Relaxed structures: MoBr4

In MoBr4, a fraction x of the Br atoms was replaced by Cl. Every composition used one cell of 10 atoms with 8 of these sites, and the atoms and the lattice relaxed.

MoBr4 (C2/m), spin-polarized, relaxed in vdW-DF (SIESTA):
{"group": "C2/m", "cell": {"a": 12.804, "b": 7.124, "c": 8.857, "beta": 130.76}, "sites": [["Br", "4i", 0.182, 0.5, 0.1506], ["Br", "4i", 0.2131, 0, 0.1757], ["Br", "8j", 0.0288, 0.2393, 0.3063], ["Mo", "4g", 0, 0.2108, 0]]}

Mo2Br7Cl (Cm), spin-polarized, relaxed in rVV10 (our DFT code):
{"group": "Cm", "cell": {"a": 12.091, "b": 6.969, "c": 8.613, "beta": 131.74}, "sites": [["Br", "2a", 0.1974, 0.5, 0.1602], ["Br", "2a", 0.2735, 0.5, 0.8162], ["Br", "2a", 0.3083, 0, 0.846], ["Br", "4b", 0.0363, 0.2411, 0.3192], ["Br", "4b", 0.4664, 0.2585, 0.6827], ["Cl", "2a", 0.2123, 0, 0.1714], ["Mo", "4b", 0.0015, 0.2093, 0.0013]]}

MoBr2Cl2 (C2/m), spin-polarized, relaxed in rVV10 (our DFT code):
{"group": "C2/m", "cell": {"a": 12.112, "b": 6.945, "c": 8.012, "beta": 131.07}, "sites": [["Br", "4i", 0.1936, 0.5, 0.1903], ["Br", "4i", 0.2277, 0, 0.2235], ["Cl", "8j", 0.0027, 0.2357, 0.2923], ["Mo", "4g", 0, 0.2095, 0]]}

MoBr2Cl2 (C2/m), spin-polarized, relaxed in vdW-DF (SIESTA):
{"group": "C2/m", "cell": {"a": 12.69, "b": 7.03, "c": 8.244, "beta": 130.5}, "sites": [["Br", "4i", 0.1844, 0.5, 0.1841], ["Br", "4i", 0.2171, 0, 0.2169], ["Cl", "8j", 0.0002, 0.2347, 0.2825], ["Mo", "4g", 0, 0.2091, 0]]}

MoBrCl3 (C2/m), relaxed in rVV10 (our DFT code):
{"group": "C2/m", "cell": {"a": 11.902, "b": 6.745, "c": 8.032, "beta": 130.98}, "sites": [["Br", "4i", 0.1977, 0.5, 0.1802], ["Cl", "4i", 0.2191, 0, 0.1996], ["Cl", "8j", 0.0143, 0.2342, 0.3008], ["Mo", "4g", 0, 0.2021, 0]]}

MoCl4 (C2/m), relaxed in r2SCAN+rVV10 (our DFT code):
{"group": "C2/m", "cell": {"a": 11.659, "b": 6.463, "c": 8.113, "beta": 131.53}, "sites": [["Cl", "4i", 0.1859, 0.5, 0.1544], ["Cl", "4i", 0.2213, 0, 0.1837], ["Cl", "8j", 0.0304, 0.2365, 0.3079], ["Mo", "4g", 0, 0.2059, 0]]}

MoCl4 (C2/m), relaxed in rVV10 (our DFT code):
{"group": "C2/m", "cell": {"a": 11.613, "b": 6.568, "c": 8.107, "beta": 131.7}, "sites": [["Cl", "4i", 0.1898, 0.5, 0.1584], ["Cl", "4i", 0.2244, 0, 0.1874], ["Cl", "8j", 0.0302, 0.2371, 0.3117], ["Mo", "4g", 0, 0.2083, 0]]}

MoCl4 (C2/m), relaxed in vdW-DF (SIESTA):
{"group": "C2/m", "cell": {"a": 12.17, "b": 6.66, "c": 8.288, "beta": 130.8}, "sites": [["Cl", "4i", 0.18, 0.5, 0.154], ["Cl", "4i", 0.2123, 0, 0.1814], ["Cl", "8j", 0.0241, 0.2378, 0.3012], ["Mo", "4g", 0, 0.2088, 0]]}
